Relaxed structures from a DFT study of interstitial Cu in ZrO2 (Pca21)

They can include metastable forms and reference structures, such as a clean host or a free molecule. Learned potentials proposed many of the starting structures, and made any amorphous part.

A periodic cell (CuO128Zr64, charge -2, atomic moments summing to 0.8 μB), relaxed in r2SCAN:
193
Lattice="0 10.1442 10.1948 0 10.1442 -10.1948 -10.5722 10.1442 0" pbc="T T T"
O -1.264 10.338 -8.936
O -3.883 15.026 -8.926
O -6.511 15.399 -8.938
O -9.273 19.877 -8.847
O -1.981 13.056 -8.324
O -7.219 18.047 -8.349
Zr -2.81 11.318 -7.666
Zr -5.454 14.032 -7.68
Zr -0.199 8.935 -7.641
Zr -8.116 16.39 -7.647
O -1.431 10.324 -6.375
O -4.075 15.022 -6.381
O -6.716 15.393 -6.38
O -9.353 20.101 -6.358
O -5.988 13.016 -5.882
O -3.372 17.412 -5.852
O -0.714 7.936 -5.785
O -3.35 12.325 -5.819
O -0.717 13.039 -5.792
O -8.635 17.393 -5.81
O -6.001 18.092 -5.792
O -8.645 22.485 -5.784
Zr -2.482 8.957 -5.1
Zr -5.132 11.337 -5.116
Zr -7.772 14.018 -5.126
Zr -2.49 14.025 -5.104
Zr -10.411 16.374 -5.072
Zr -5.133 16.378 -5.1
Zr -7.778 19.118 -5.121
Zr -10.393 21.478 -5.118
O -6.51 10.301 -3.867
O -1.169 5.219 -3.793
O -3.866 9.954 -3.83
O -1.221 10.335 -3.831
O -9.098 15.015 -3.792
O -3.861 15.034 -3.833
O -6.504 15.401 -3.826
O -1.219 15.401 -3.825
O -9.148 20.106 -3.826
O -3.871 20.091 -3.829
O -6.509 20.487 -3.825
O -9.139 25.172 -3.821
O -7.151 12.96 -3.41
O -1.937 7.95 -3.268
O -4.563 12.33 -3.286
O -1.94 13.035 -3.266
O -9.858 17.421 -3.281
O -4.584 17.403 -3.28
O -7.228 18.12 -3.265
O -1.946 18.091 -3.3
O -9.876 22.471 -3.26
O -7.232 23.183 -3.264
Zr -8.166 11.328 -2.738
Zr -5.46 8.957 -2.563
Zr -0.158 8.971 -2.574
Zr -2.806 11.326 -2.572
Zr -0.157 14.037 -2.561
Zr -2.806 16.398 -2.563
Zr -5.455 19.106 -2.567
Zr -8.094 21.479 -2.566
Zr -2.774 6.233 -2.546
Zr -5.466 14.019 -2.549
Zr -8.091 16.416 -2.544
Zr -0.047 3.76 -2.431
O -1.441 5.234 -1.252
O -4.052 9.938 -1.278
O -1.422 10.344 -1.288
O -6.694 10.41 -1.311
O -8.913 12.715 -1.305
O -4.05 15.033 -1.291
O -9.395 15.175 -1.257
O -6.693 15.433 -1.286
O -1.42 15.415 -1.283
O -9.358 20.112 -1.294
O -4.075 20.099 -1.283
O -6.712 20.487 -1.286
O -9.358 25.17 -1.273
O -6.01 7.96 -0.759
O -3.347 7.251 -0.724
O -0.713 7.972 -0.744
O -3.345 12.338 -0.739
O -0.708 13.04 -0.733
O -5.97 13.081 -0.721
O -8.641 17.449 -0.712
O -3.355 17.41 -0.743
O -5.986 18.115 -0.721
O -0.719 18.099 -0.738
O -8.636 22.477 -0.731
O -3.362 22.469 -0.735
O -5.997 23.174 -0.74
O -8.668 27.556 -0.736
O -0.751 2.867 -0.633
Cu -7.717 11.643 -0.067
Zr -2.501 3.877 0
Zr -5.138 6.262 -0.027
Zr -7.777 8.98 0.036
Zr -2.483 8.966 -0.025
Zr -5.064 11.324 0.02
Zr -2.483 14.05 -0.027
Zr -10.446 16.428 0.007
Zr -5.12 16.401 -0.028
Zr -7.765 19.116 -0.015
Zr -2.482 19.118 -0.024
Zr -10.415 21.476 -0.027
Zr -5.126 21.473 -0.025
Zr -7.77 24.182 -0.023
Zr -10.408 26.556 -0.004
Zr -10.326 11.313 0.058
Zr -7.792 14.11 0.058
O -9.152 20.107 1.238
O -1.247 5.267 1.287
O -3.81 9.969 1.282
O -6.402 10.199 1.312
O -1.208 10.33 1.254
O -9.211 15.028 1.305
O -3.875 15.028 1.265
O -1.242 15.395 1.265
O -6.521 15.473 1.278
O -3.877 20.092 1.262
O -6.499 20.481 1.258
O -9.153 25.143 1.27
O -4.571 7.25 1.795
O -1.933 7.937 1.795
O -4.601 12.332 1.849
O -1.947 13.024 1.783
O -9.86 17.412 1.824
O -4.581 17.4 1.817
O -7.238 18.125 1.846
O -1.953 18.084 1.805
O -9.876 22.472 1.804
O -4.582 22.474 1.801
O -7.219 23.166 1.787
O -9.941 12.29 1.913
O -9.916 27.461 1.869
O -7.263 13.209 2.076
Zr -2.813 6.242 2.528
Zr -0.171 8.952 2.508
Zr -8.101 11.326 2.482
Zr -2.801 11.349 2.546
Zr -0.172 14.034 2.521
Zr -8.095 16.396 2.543
Zr -2.812 16.388 2.542
Zr -5.443 19.104 2.524
Zr -8.084 21.468 2.502
Zr -0.189 3.889 2.562
Zr -5.416 8.915 2.588
Zr -5.459 14.061 2.568
O -1.437 5.263 3.831
O -4.059 9.963 3.829
O -6.699 10.34 3.826
O -1.439 10.3 3.783
O -9.362 15.034 3.834
O -4.051 15.038 3.84
O -1.425 15.397 3.832
O -6.691 15.455 3.845
O -9.342 20.071 3.758
O -4.075 20.107 3.815
O -6.708 20.476 3.794
O -9.372 25.144 3.842
O -0.749 12.988 4.284
O -8.632 22.462 4.296
O -0.713 7.948 4.353
O -3.336 12.328 4.391
O -5.948 13.073 4.447
O -8.64 17.394 4.37
O -3.352 17.415 4.361
O -5.976 18.103 4.363
Zr -7.749 19.086 5.042
Zr -10.433 21.437 4.976
Zr -2.491 8.952 5.079
Zr -5.13 11.333 5.087
Zr -7.759 14.032 5.071
Zr -2.444 14.027 5.125
Zr -10.415 16.401 5.094
Zr -5.112 16.403 5.103
O -1.228 10.328 6.328
O -9.183 20.058 6.286
O -3.838 15.03 6.381
O -6.491 15.409 6.381
O -9.884 22.479 6.661
O -4.575 12.33 6.927
O -9.879 17.399 6.917
O -4.569 17.411 6.927
O -7.225 18.089 6.887
O -1.902 13.011 6.957
Zr -0.175 8.972 7.62
Zr -2.801 11.318 7.629
Zr -5.451 14.03 7.628
Zr -8.102 16.412 7.643
O -9.352 20.119 8.848
O -1.436 10.308 8.886
O -4.083 15.029 8.916
O -6.717 15.409 8.914

A periodic cell (CuO128Zr64, atomic moments summing to 0.8 μB), relaxed in r2SCAN:
193
Lattice="0 10.1442 10.1948 0 10.1442 -10.1948 -10.5722 10.1442 0" pbc="T T T"
O -1.247 10.365 -8.941
O -3.866 15.025 -8.918
O -6.509 15.419 -8.917
O -9.172 20.147 -8.927
O -7.232 18.111 -8.36
O -1.916 13.031 -8.33
Zr -2.962 11.314 -7.656
Zr -5.464 14.06 -7.651
Zr -0.156 8.949 -7.627
Zr -8.093 16.408 -7.636
Cu -0.376 11.675 -7.488
O -1.483 10.3 -6.371
O -4.061 15.033 -6.373
O -6.7 15.398 -6.371
O -9.265 19.921 -6.277
O -0.716 7.937 -5.814
O -3.381 12.338 -5.833
O -6.001 13.026 -5.841
O -0.689 13.063 -5.816
O -8.605 17.336 -5.775
O -3.355 17.408 -5.824
O -5.987 18.087 -5.83
O -8.59 22.46 -5.776
Zr -2.495 8.944 -5.078
Zr -5.151 11.342 -5.085
Zr -7.77 14.033 -5.109
Zr -2.463 14.025 -5.118
Zr -10.401 16.394 -5.098
Zr -5.119 16.39 -5.097
Zr -7.736 19.082 -5.091
Zr -10.343 21.429 -5.043
O -1.22 5.257 -3.823
O -3.866 9.962 -3.819
O -6.505 10.316 -3.824
O -1.217 10.315 -3.811
O -9.148 15.013 -3.811
O -3.858 15.018 -3.822
O -6.504 15.4 -3.813
O -1.221 15.406 -3.826
O -9.124 20.1 -3.771
O -3.858 20.103 -3.822
O -6.494 20.467 -3.811
O -9.142 25.182 -3.814
O -1.936 7.948 -3.264
O -4.585 12.332 -3.264
O -7.205 13.008 -3.312
O -1.928 13.018 -3.293
O -9.87 17.399 -3.26
O -4.576 17.401 -3.277
O -1.938 18.091 -3.283
O -7.209 23.178 -3.266
O -7.212 18.083 -3.245
O -9.836 22.499 -3.247
Zr -0.166 3.886 -2.563
Zr -2.805 6.249 -2.551
Zr -8.085 11.319 -2.595
Zr -2.804 11.331 -2.553
Zr -0.166 14.041 -2.555
Zr -2.813 16.394 -2.558
Zr -5.443 19.092 -2.55
Zr -5.452 8.954 -2.545
Zr -0.157 8.961 -2.542
Zr -5.461 14.031 -2.541
Zr -8.093 16.384 -2.546
Zr -8.082 21.487 -2.535
O -1.431 5.259 -1.272
O -4.074 9.959 -1.27
O -6.718 10.333 -1.279
O -1.432 10.34 -1.269
O -9.378 15.027 -1.257
O -4.081 15.034 -1.271
O -6.742 15.385 -1.251
O -1.432 15.407 -1.275
O -9.36 20.112 -1.254
O -4.066 20.102 -1.279
O -6.709 20.475 -1.27
O -9.358 25.177 -1.268
O -0.752 2.862 -0.777
O -8.638 12.339 -0.83
O -3.355 7.265 -0.724
O -6.002 7.955 -0.722
O -0.718 7.975 -0.719
O -3.361 12.342 -0.733
O -6.013 13.027 -0.714
O -0.712 13.035 -0.73
O -8.647 17.427 -0.737
O -3.36 17.409 -0.727
O -5.999 18.103 -0.711
O -0.713 18.099 -0.734
O -8.632 22.478 -0.703
O -3.362 22.473 -0.716
O -6.005 23.171 -0.731
O -8.634 27.552 -0.715
Zr -10.386 11.328 -0.107
Zr -2.485 3.88 -0.008
Zr -5.126 6.258 -0.011
Zr -7.77 8.973 0.006
Zr -2.493 8.973 -0.004
Zr -5.139 11.329 -0.001
Zr -7.803 13.991 0.04
Zr -2.487 14.035 -0.006
Zr -10.399 16.437 -0.025
Zr -5.139 16.393 0
Zr -7.782 19.123 -0.011
Zr -2.478 19.095 -0.015
Zr -10.419 21.481 -0.003
Zr -5.15 21.464 -0.035
Zr -7.774 24.186 0.002
Zr -10.407 26.551 -0.003
O -1.236 5.306 1.255
O -3.869 9.963 1.276
O -6.509 10.325 1.271
O -1.227 10.344 1.274
O -3.86 15.032 1.275
O -9.126 15.135 1.279
O -6.5 15.402 1.291
O -1.219 15.413 1.272
O -9.156 20.111 1.279
O -3.91 20.074 1.262
O -6.523 20.495 1.274
O -9.151 25.182 1.28
O -9.737 12.604 1.536
O -4.589 7.267 1.816
O -1.951 7.978 1.835
O -4.574 12.337 1.819
O -7.201 13.018 1.848
O -1.938 13.034 1.817
O -9.876 17.429 1.836
O -4.589 17.4 1.831
O -7.233 18.121 1.815
O -1.932 18.105 1.813
O -9.871 22.483 1.826
O -4.607 22.49 1.797
O -7.231 23.191 1.83
O -9.851 27.559 1.823
Zr -0.141 4.085 2.528
Zr -2.835 6.287 2.537
Zr -5.456 8.981 2.543
Zr -0.168 8.976 2.542
Zr -2.809 11.335 2.54
Zr -5.446 14.028 2.549
Zr -0.166 14.041 2.539
Zr -2.806 16.403 2.538
Zr -5.472 19.1 2.535
Zr -8.097 21.483 2.542
Zr -8.136 11.327 2.608
Zr -8.065 16.435 2.559
O -1.413 5.31 3.814
O -4.061 9.956 3.823
O -6.678 10.344 3.828
O -1.431 10.343 3.821
O -4.063 15.036 3.825
O -9.339 15.057 3.837
O -6.706 15.411 3.835
O -1.427 15.408 3.819
O -9.361 20.11 3.817
O -4.113 20.111 3.827
O -6.728 20.477 3.826
O -9.358 25.156 3.825
O -0.702 7.979 4.39
O -3.355 12.336 4.367
O -5.974 13.046 4.395
O -0.715 13.031 4.361
O -8.643 17.419 4.38
O -3.361 17.412 4.366
O -6.011 18.089 4.357
O -8.641 22.477 4.375
Zr -2.487 8.97 5.084
Zr -5.125 11.325 5.09
Zr -7.751 14.043 5.11
Zr -2.483 14.036 5.081
Zr -10.411 16.43 5.116
Zr -5.125 16.399 5.089
Zr -7.773 19.111 5.088
Zr -10.421 21.478 5.081
O -1.227 10.333 6.363
O -3.862 15.029 6.373
O -6.5 15.408 6.38
O -9.16 20.092 6.356
O -4.579 12.331 6.931
O -1.943 13.026 6.9
O -9.865 17.401 6.934
O -4.578 17.408 6.918
O -7.224 18.098 6.918
O -9.875 22.468 6.906
Zr -0.177 8.958 7.62
Zr -2.806 11.334 7.631
Zr -5.443 14.034 7.642
Zr -8.083 16.405 7.653
O -1.422 10.322 8.9
O -4.065 15.024 8.927
O -6.708 15.406 8.927
O -9.346 20.083 8.895

A periodic cell (CuO128Zr64, charge +2, atomic moments summing to 0.9 μB), relaxed in r2SCAN:
193
Lattice="0 10.1442 10.1948 0 10.1442 -10.1948 -10.5722 10.1442 0" pbc="T T T"
O -1.22 10.335 -8.901
O -3.863 15.056 -8.917
O -6.501 15.43 -8.913
O -9.121 20.127 -8.876
O -1.942 13.036 -8.374
O -7.211 18.115 -8.361
Zr -0.174 8.956 -7.636
Zr -2.813 11.344 -7.632
Zr -5.448 14.046 -7.646
Zr -8.09 16.395 -7.639
O -1.445 10.334 -6.352
O -4.068 15.043 -6.366
O -6.712 15.411 -6.363
O -9.396 20.115 -6.321
O -0.722 7.949 -5.831
O -3.362 12.339 -5.804
O -5.994 13.037 -5.814
O -0.727 13.038 -5.825
O -8.642 17.414 -5.822
O -3.353 17.421 -5.82
O -5.991 18.098 -5.825
O -8.682 22.504 -5.768
Zr -2.494 8.954 -5.102
Zr -5.128 11.338 -5.09
Zr -7.763 14.041 -5.095
Zr -2.488 14.045 -5.101
Zr -10.415 16.402 -5.104
Zr -5.125 16.402 -5.094
Zr -7.773 19.091 -5.065
Zr -10.459 21.496 -5.059
O -1.215 5.272 -3.815
O -3.87 9.955 -3.824
O -6.517 10.34 -3.785
O -1.228 10.326 -3.812
O -9.153 15.036 -3.817
O -3.868 15.029 -3.813
O -6.506 15.408 -3.817
O -1.229 15.412 -3.813
O -9.147 20.118 -3.802
O -3.859 20.117 -3.811
O -6.495 20.487 -3.807
O -9.155 25.177 -3.819
O -1.928 7.963 -3.267
O -7.21 13.034 -3.261
O -1.917 13.022 -3.291
O -9.853 17.43 -3.289
O -4.572 17.417 -3.268
O -7.206 18.115 -3.266
O -1.93 18.113 -3.258
O -7.21 23.183 -3.293
O -4.568 12.33 -3.246
O -9.874 22.48 -3.242
Zr -0.168 3.904 -2.554
Zr -8.13 11.331 -2.64
Zr -2.772 11.317 -2.594
Zr -8.101 16.432 -2.58
Zr -2.808 16.408 -2.559
Zr -2.795 6.268 -2.55
Zr -5.443 8.942 -2.55
Zr -0.144 8.979 -2.546
Zr -5.434 14.034 -2.549
Zr -0.157 14.044 -2.541
Zr -5.431 19.125 -2.538
Zr -8.081 21.487 -2.543
O -1.419 5.274 -1.267
O -4.024 9.948 -1.282
O -1.405 10.353 -1.267
O -4.049 15.037 -1.265
O -9.351 15.075 -1.276
O -1.411 15.437 -1.266
O -6.674 15.478 -1.293
O -9.342 20.112 -1.259
O -4.062 20.122 -1.263
O -6.703 20.495 -1.262
O -9.344 25.19 -1.272
O -6.774 10.422 -1.203
O -3.269 12.367 -0.761
O -8.68 12.477 -0.779
O -0.703 2.895 -0.723
O -3.35 7.277 -0.725
O -5.999 7.997 -0.714
O -0.693 7.971 -0.727
O -5.968 13.054 -0.676
O -0.684 13.069 -0.703
O -8.623 17.411 -0.717
O -3.339 17.418 -0.723
O -5.974 18.131 -0.702
O -0.696 18.127 -0.702
O -8.624 22.494 -0.718
O -3.353 22.502 -0.729
O -5.99 23.193 -0.726
O -8.646 27.55 -0.743
Zr -2.486 3.906 0.002
Zr -5.115 6.268 -0.003
Zr -7.796 8.871 0.037
Zr -2.442 8.955 0.001
Zr -10.468 11.34 0.029
Zr -4.857 11.363 -0.007
Zr -2.446 14.09 0.008
Zr -7.775 14.265 -0.041
Zr -10.422 16.43 0.012
Zr -5.09 16.439 -0.003
Zr -7.761 19.122 0.003
Zr -2.485 19.121 0.005
Zr -10.395 21.494 0.004
Zr -5.123 21.491 0.005
Zr -7.761 24.194 -0.001
Zr -10.415 26.551 -0.004
Cu -7.37 11.631 0.223
O -1.215 5.269 1.284
O -3.796 9.992 1.289
O -1.187 10.345 1.294
O -6.441 10.377 1.284
O -9.143 15.065 1.286
O -3.852 15.053 1.285
O -6.508 15.406 1.277
O -1.211 15.426 1.285
O -9.131 20.119 1.287
O -3.857 20.118 1.287
O -6.497 20.494 1.291
O -9.147 25.192 1.279
O -7.291 12.946 1.697
O -4.567 7.297 1.819
O -1.914 7.957 1.817
O -4.519 12.375 1.808
O -1.919 13.044 1.821
O -9.859 17.425 1.833
O -4.573 17.419 1.831
O -7.218 18.113 1.838
O -1.933 18.108 1.832
O -9.851 22.489 1.842
O -4.577 22.495 1.831
O -7.219 23.194 1.832
O -9.838 27.583 1.805
O -9.898 12.333 1.859
Zr -5.431 14.045 2.532
Zr -0.153 14.038 2.547
Zr -5.445 19.124 2.547
Zr -0.174 3.9 2.555
Zr -2.8 6.271 2.55
Zr -5.429 8.963 2.573
Zr -0.147 8.976 2.554
Zr -2.755 11.354 2.586
Zr -8.098 16.442 2.575
Zr -2.8 16.414 2.555
Zr -8.08 21.488 2.555
Zr -8.169 11.319 2.727
O -1.43 5.271 3.832
O -4.075 9.979 3.833
O -1.42 10.331 3.849
O -9.358 15.037 3.833
O -4.084 15.018 3.818
O -6.707 15.399 3.814
O -1.429 15.405 3.833
O -9.347 20.108 3.832
O -4.078 20.109 3.835
O -6.707 20.483 3.847
O -9.351 25.181 3.828
O -6.734 10.306 3.854
O -6.051 12.983 4.275
O -0.708 7.962 4.381
O -3.361 12.351 4.385
O -0.72 13.024 4.364
O -8.639 17.408 4.393
O -3.36 17.398 4.378
O -6.003 18.099 4.376
O -8.634 22.476 4.402
Zr -2.479 8.961 5.115
Zr -5.128 11.338 5.104
Zr -2.481 14.044 5.103
Zr -7.763 14.069 5.104
Zr -10.427 16.409 5.104
Zr -5.127 16.404 5.083
Zr -7.762 19.107 5.094
Zr -10.421 21.474 5.087
O -1.215 10.346 6.394
O -3.862 15.054 6.372
O -6.509 15.413 6.364
O -9.162 20.092 6.368
O -4.572 12.359 6.905
O -1.926 13.046 6.926
O -9.868 17.414 6.935
O -4.582 17.425 6.919
O -7.22 18.114 6.939
O -9.865 22.49 6.912
Zr -2.803 11.344 7.646
Zr -8.095 16.398 7.627
Zr -0.163 8.972 7.663
Zr -5.443 14.047 7.651
O -1.436 10.352 8.945
O -4.064 15.048 8.925
O -6.704 15.433 8.921
O -9.366 20.167 8.943

A periodic cell (CuO64Zr32, charge +1), relaxed in r2SCAN:
97
Lattice="10.5722 0 0 5.2861 -10.1442 0 5.2861 0 -10.1948" pbc="T T T"
Cu 13.708 -8.602 -10.005
O 14.64 -9.955 -8.945
O 19.911 -9.962 -8.924
O 17.256 -5.267 -8.932
O 11.959 -5.236 -8.923
O 9.326 -4.886 -8.93
O 14.603 -4.866 -8.938
O 6.681 -0.225 -8.895
O 12.011 -0.197 -8.932
O 11.241 -7.969 -8.367
O 16.573 -7.966 -8.392
O 8.616 -7.263 -8.381
O 5.98 -2.901 -8.382
O 11.26 -2.877 -8.371
O 8.621 -2.207 -8.387
O 13.907 -2.192 -8.364
O 13.861 -7.243 -8.345
Zr 10.379 -6.261 -7.656
Zr 15.666 -6.275 -7.679
Zr 7.741 -3.907 -7.656
Zr 5.107 -1.2 -7.661
Zr 10.388 -1.196 -7.655
Zr 18.344 -8.967 -7.643
Zr 13.027 -3.875 -7.637
Zr 12.968 -8.975 -7.543
O 9.125 -9.978 -6.374
O 14.398 -9.988 -6.372
O 6.479 -5.286 -6.384
O 11.77 -5.276 -6.377
O 9.123 -4.899 -6.378
O 14.421 -4.89 -6.385
O 11.766 -0.203 -6.389
O 6.462 -0.194 -6.349
O 15.114 -7.288 -5.867
O 7.203 -7.98 -5.821
O 12.462 -7.964 -5.776
O 9.835 -7.274 -5.836
O 7.2 -2.905 -5.829
O 12.483 -2.908 -5.816
O 4.557 -2.208 -5.831
O 9.843 -2.209 -5.836
Zr 10.684 -8.965 -5.084
Zr 15.99 -8.974 -5.134
Zr 8.065 -6.268 -5.113
Zr 13.367 -6.248 -5.114
Zr 5.425 -3.909 -5.12
Zr 10.704 -3.911 -5.106
Zr 8.068 -1.215 -5.098
Zr 13.361 -1.213 -5.121
O 9.311 -9.975 -3.839
O 14.623 -9.97 -3.835
O 6.686 -5.276 -3.831
O 11.969 -5.287 -3.83
O 9.324 -4.904 -3.83
O 14.62 -4.902 -3.834
O 6.686 -0.201 -3.834
O 11.964 -0.218 -3.847
O 5.971 -7.967 -3.326
O 8.632 -7.285 -3.291
O 13.919 -7.271 -3.298
O 5.981 -2.89 -3.29
O 11.257 -2.903 -3.275
O 3.337 -2.205 -3.282
O 8.629 -2.186 -3.271
O 11.254 -7.991 -3.24
Zr 7.722 -8.985 -2.641
Zr 13.068 -8.983 -2.598
Zr 5.11 -6.274 -2.56
Zr 10.392 -6.278 -2.559
Zr 7.736 -3.879 -2.59
Zr 13.032 -3.909 -2.583
Zr 5.106 -1.192 -2.577
Zr 10.41 -1.189 -2.562
O 9.156 -9.964 -1.31
O 14.442 -9.954 -1.285
O 11.78 -5.282 -1.28
O 6.479 -5.218 -1.29
O 3.847 -4.877 -1.286
O 9.15 -4.85 -1.303
O 1.224 -0.159 -1.276
O 6.555 -0.239 -1.301
O 7.091 -7.81 -0.857
O 12.537 -7.959 -0.761
O 4.549 -7.254 -0.733
O 9.836 -7.266 -0.679
O 1.922 -2.902 -0.747
O 7.224 -2.908 -0.714
O 4.568 -2.176 -0.737
O 9.878 -2.177 -0.721
Zr 5.397 -8.962 -0.003
Zr 10.92 -8.991 -0.032
Zr 13.372 -6.238 -0.015
Zr 8.046 -6.07 -0.029
Zr 5.412 -3.866 -0.011
Zr 10.734 -3.894 -0.017
Zr 2.783 -1.237 -0.003
Zr 8.106 -1.212 -0.018

A periodic cell (CuO64Zr32, charge +3), relaxed in HSE06:
97
Lattice="10.5722 0 0 5.2861 -10.1442 0 5.2861 0 -10.1948" pbc="T T T"
Zr 18.728 -6.184 -10.191
Zr 8.02 -1.306 -10.151
Zr 13.406 -1.218 -10.193
Zr 10.65 -8.962 -10.147
Cu 13.794 -8.69 -9.98
O 19.958 -9.988 -8.879
O 14.701 -9.842 -8.941
O 12.017 -5.187 -8.93
O 17.326 -5.212 -8.93
O 9.386 -4.866 -8.923
O 14.658 -4.946 -8.924
O 6.753 -0.144 -8.893
O 12.079 -0.127 -8.918
O 13.789 -7.439 -8.635
O 16.654 -7.891 -8.403
O 8.663 -7.27 -8.418
O 6.047 -2.838 -8.43
O 11.306 -2.819 -8.41
O 8.664 -2.172 -8.396
O 13.956 -2.232 -8.398
O 11.241 -7.956 -8.339
Zr 15.754 -6.246 -7.655
Zr 18.388 -8.937 -7.584
Zr 10.395 -6.266 -7.636
Zr 7.786 -3.881 -7.637
Zr 13.044 -3.86 -7.614
Zr 5.114 -1.218 -7.625
Zr 10.43 -1.188 -7.627
Zr 12.934 -8.982 -7.434
O 14.383 -10.027 -6.361
O 6.483 -5.263 -6.401
O 11.777 -5.255 -6.375
O 9.124 -4.914 -6.37
O 14.431 -4.919 -6.394
O 11.746 -0.159 -6.379
O 9.105 -9.994 -6.303
O 6.432 -0.174 -6.328
O 15.04 -7.354 -6.014
O 7.197 -2.885 -5.854
O 4.546 -2.233 -5.851
O 9.854 -2.231 -5.878
O 7.171 -7.937 -5.816
O 12.426 -7.936 -5.764
O 9.815 -7.304 -5.848
O 12.485 -2.879 -5.839
Zr 15.984 -8.959 -5.127
Zr 8.098 -6.266 -5.088
Zr 13.377 -6.235 -5.099
Zr 5.436 -3.904 -5.13
Zr 10.716 -3.902 -5.094
Zr 8.086 -1.234 -5.077
Zr 13.365 -1.23 -5.072
Zr 10.67 -8.959 -5.022
O 14.633 -4.896 -3.851
O 14.654 -9.975 -3.822
O 11.994 -5.269 -3.832
O 6.704 -5.242 -3.845
O 9.356 -4.913 -3.826
O 6.72 -0.194 -3.826
O 11.98 -0.192 -3.85
O 9.344 -9.987 -3.721
O 13.977 -7.285 -3.352
O 6.006 -7.925 -3.321
O 8.666 -7.291 -3.296
O 6.017 -2.862 -3.328
O 11.3 -2.869 -3.303
O 3.38 -2.213 -3.278
O 8.666 -2.205 -3.302
O 11.298 -7.967 -3.239
Zr 7.703 -8.964 -2.665
Zr 13.104 -8.983 -2.615
Zr 5.119 -6.24 -2.57
Zr 7.776 -3.878 -2.604
Zr 13.04 -3.907 -2.591
Zr 5.169 -1.251 -2.556
Zr 10.434 -6.275 -2.545
Zr 10.423 -1.186 -2.533
O 14.41 -9.964 -1.258
O 11.816 -5.252 -1.281
O 6.525 -5.218 -1.301
O 3.892 -4.85 -1.291
O 9.187 -4.813 -1.305
O 6.523 -0.175 -1.296
O 1.17 -0.106 -1.27
O 8.983 -9.809 -1.132
O 12.631 -7.897 -0.793
O 4.643 -7.241 -0.753
O 1.914 -2.887 -0.783
O 7.204 -2.861 -0.777
O 7.252 -7.847 -0.75
O 9.914 -7.231 -0.695
O 9.881 -2.186 -0.726
O 4.556 -2.122 -0.734
Zr 8.084 -6.007 -0.056
Zr 11.074 -8.874 -0.019
Zr 10.759 -3.888 -0.01
Zr 5.453 -3.836 -0.01

A periodic cell (CuO64Zr32, charge +2, net moment 1 μB), relaxed in HSE06:
97
Lattice="10.5722 0 0 5.2861 -10.1442 0 5.2861 0 -10.1948" pbc="T T T"
Zr 10.681 -8.947 -10.167
Zr 8.061 -1.283 -10.165
Cu 13.791 -8.676 -9.988
O 19.975 -9.98 -8.896
O 14.728 -9.93 -8.937
O 12.008 -5.195 -8.924
O 17.305 -5.228 -8.93
O 9.375 -4.88 -8.924
O 14.646 -4.911 -8.931
O 6.772 -0.144 -8.893
O 12.095 -0.138 -8.921
O 13.849 -7.367 -8.527
O 11.259 -7.942 -8.359
O 16.642 -7.909 -8.401
O 8.662 -7.271 -8.412
O 6.034 -2.845 -8.422
O 11.302 -2.826 -8.404
O 8.659 -2.205 -8.402
O 13.956 -2.214 -8.39
Zr 15.706 -6.265 -7.67
Zr 18.387 -8.937 -7.599
Zr 10.397 -6.26 -7.638
Zr 7.768 -3.893 -7.641
Zr 13.043 -3.853 -7.62
Zr 5.127 -1.204 -7.635
Zr 10.415 -1.181 -7.637
Zr 12.967 -8.955 -7.461
O 14.387 -10.008 -6.351
O 6.47 -5.264 -6.394
O 11.77 -5.247 -6.372
O 9.118 -4.91 -6.37
O 14.419 -4.912 -6.391
O 11.755 -0.164 -6.382
O 9.118 -9.988 -6.334
O 6.447 -0.165 -6.335
O 15.07 -7.331 -5.958
O 9.823 -7.294 -5.851
O 7.197 -2.883 -5.85
O 4.551 -2.225 -5.853
O 9.845 -2.222 -5.862
O 7.19 -7.944 -5.822
O 12.441 -7.928 -5.773
O 12.484 -2.875 -5.837
Zr 15.996 -8.958 -5.121
Zr 8.088 -6.261 -5.092
Zr 13.379 -6.23 -5.095
Zr 5.438 -3.897 -5.12
Zr 10.714 -3.894 -5.093
Zr 8.083 -1.224 -5.076
Zr 13.37 -1.217 -5.091
Zr 10.683 -8.954 -5.043
O 9.341 -9.981 -3.779
O 14.654 -9.972 -3.82
O 11.997 -5.261 -3.827
O 6.71 -5.237 -3.834
O 9.356 -4.908 -3.825
O 14.643 -4.898 -3.842
O 6.718 -0.179 -3.825
O 11.987 -0.19 -3.843
O 6.004 -7.93 -3.328
O 8.663 -7.29 -3.302
O 13.964 -7.28 -3.335
O 11.293 -2.87 -3.297
O 6.01 -2.847 -3.314
O 3.37 -2.207 -3.288
O 8.662 -2.196 -3.292
O 11.293 -7.962 -3.248
Zr 7.721 -8.967 -2.64
Zr 13.099 -8.977 -2.603
Zr 5.123 -6.251 -2.559
Zr 7.761 -3.865 -2.587
Zr 13.044 -3.899 -2.58
Zr 5.134 -1.209 -2.551
Zr 10.42 -6.274 -2.543
Zr 10.428 -1.18 -2.538
O 14.429 -9.957 -1.265
O 11.8 -5.253 -1.279
O 6.505 -5.207 -1.289
O 3.872 -4.864 -1.287
O 9.166 -4.835 -1.3
O 6.545 -0.197 -1.293
O 1.19 -0.12 -1.268
O 9.06 -9.891 -1.212
O 12.595 -7.915 -0.785
O 7.196 -7.829 -0.791
O 4.6 -7.247 -0.754
O 1.923 -2.883 -0.773
O 9.892 -7.255 -0.695
O 7.222 -2.87 -0.75
O 4.567 -2.16 -0.745
O 9.885 -2.187 -0.733
Zr 11.035 -8.927 -0.011
Zr 13.42 -6.203 0
Zr 8.07 -6.041 -0.041
Zr 10.756 -3.886 -0.009
Zr 5.447 -3.845 -0.002
Zr 8.134 -1.214 -0.003
